Relaxed structures: YSc2InN4

Biaxial strain was applied to YSc2InN4 in the (001) plane. Positive strain is tensile. Indices refer to the conventional cell of the ordered crystal (P2/m). On the hexagonal axes of the simpler crystal in which Y and In aren't told apart, (001) is of the type {0001}. The atoms and the rest of the lattice relaxed, so that the only stress is the imposed one.

YSc2InN4 (P2/m), relaxed in LAK (VASP):
{"group": "P2/m", "cell": {"a": 5.711, "b": 3.32, "c": 5.768, "beta": 109.72}, "sites": [["In", "1e", 0.5, 0.5, 0], ["N", "2m", 0.248, 0, 0.7365], ["N", "2n", 0.253, 0.5, 0.2678], ["Sc", "1f", 0, 0.5, 0.5], ["Sc", "1g", 0.5, 0, 0.5], ["Y", "1a", 0, 0, 0]]}

YSc2InN4 (P2/m), +0.75% biaxial strain in the (001) plane, relaxed in PBEsol (GPAW):
{"group": "P2/m", "cell": {"a": 5.654, "b": 3.294, "c": 5.668, "beta": 110.08}, "sites": [["In", "1e", 0.5, 0.5, 0], ["N", "2m", 0.2473, 0, 0.7358], ["N", "2n", 0.2514, 0.5, 0.2691], ["Sc", "1f", 0, 0.5, 0.5], ["Sc", "1g", 0.5, 0, 0.5], ["Y", "1a", 0, 0, 0]]}

YSc2InN4 (P2/m), +0.75% biaxial strain in the (001) plane, relaxed in LAK (VASP):
{"group": "P2/m", "cell": {"a": 5.754, "b": 3.344, "c": 5.757, "beta": 109.93}, "sites": [["In", "1e", 0.5, 0.5, 0], ["N", "2m", 0.2481, 0, 0.7365], ["N", "2n", 0.2528, 0.5, 0.2678], ["Sc", "1f", 0, 0.5, 0.5], ["Sc", "1g", 0.5, 0, 0.5], ["Y", "1a", 0, 0, 0]]}

YSc2InN4 (P2/m), +1.5% biaxial strain in the (001) plane, relaxed in PBEsol (GPAW):
{"group": "P2/m", "cell": {"a": 5.654, "b": 3.319, "c": 5.697, "beta": 110.29}, "sites": [["In", "1f", 0, 0.5, 0.5], ["N", "2m", 0.2641, 0, 0.7527], ["N", "2n", 0.2691, 0.5, 0.2512], ["Sc", "1e", 0.5, 0.5, 0], ["Sc", "1g", 0.5, 0, 0.5], ["Y", "1a", 0, 0, 0]]}

YSc2InN4 (P2/m), +1.5% biaxial strain in the (001) plane, relaxed in LAK (VASP):
{"group": "P2/m", "cell": {"a": 5.747, "b": 3.369, "c": 5.797, "beta": 110.16}, "sites": [["In", "1f", 0, 0.5, 0.5], ["N", "2m", 0.2634, 0, 0.7518], ["N", "2n", 0.2678, 0.5, 0.2525], ["Sc", "1e", 0.5, 0.5, 0], ["Sc", "1g", 0.5, 0, 0.5], ["Y", "1a", 0, 0, 0]]}

YSc2InN4 (P2/m), +2.25% biaxial strain in the (001) plane, relaxed in PBEsol (GPAW):
{"group": "P2/m", "cell": {"a": 5.64, "b": 3.343, "c": 5.739, "beta": 110.5}, "sites": [["In", "1f", 0, 0.5, 0.5], ["N", "2m", 0.2641, 0, 0.7526], ["N", "2n", 0.2691, 0.5, 0.2509], ["Sc", "1e", 0.5, 0.5, 0], ["Sc", "1g", 0.5, 0, 0.5], ["Y", "1a", 0, 0, 0]]}

YSc2InN4 (P2/m), +2.25% biaxial strain in the (001) plane, relaxed in LAK (VASP):
{"group": "P2/m", "cell": {"a": 5.736, "b": 3.394, "c": 5.84, "beta": 110.4}, "sites": [["In", "1f", 0, 0.5, 0.5], ["N", "2m", 0.2633, 0, 0.7517], ["N", "2n", 0.2678, 0.5, 0.2522], ["Sc", "1e", 0.5, 0.5, 0], ["Sc", "1g", 0.5, 0, 0.5], ["Y", "1a", 0, 0, 0]]}

YSc2InN4 (P2/m), +2.25% biaxial strain in the (001) plane, other dimensions held, relaxed in PBEsol (GPAW):
{"group": "P2/m", "cell": {"a": 5.697, "b": 3.343, "c": 5.739, "beta": 110.28}, "sites": [["In", "1f", 0, 0.5, 0.5], ["N", "2m", 0.264, 0, 0.7527], ["N", "2n", 0.2691, 0.5, 0.2507], ["Sc", "1e", 0.5, 0.5, 0], ["Sc", "1g", 0.5, 0, 0.5], ["Y", "1a", 0, 0, 0]]}

YSc2InN4 (P2/m), +2.25% biaxial strain in the (001) plane, other dimensions held, relaxed in LAK (VASP):
{"group": "P2/m", "cell": {"a": 5.783, "b": 3.394, "c": 5.84, "beta": 110.12}, "sites": [["In", "1f", 0, 0.5, 0.5], ["N", "2m", 0.2635, 0, 0.7519], ["N", "2n", 0.2677, 0.5, 0.2521], ["Sc", "1e", 0.5, 0.5, 0], ["Sc", "1g", 0.5, 0, 0.5], ["Y", "1a", 0, 0, 0]]}
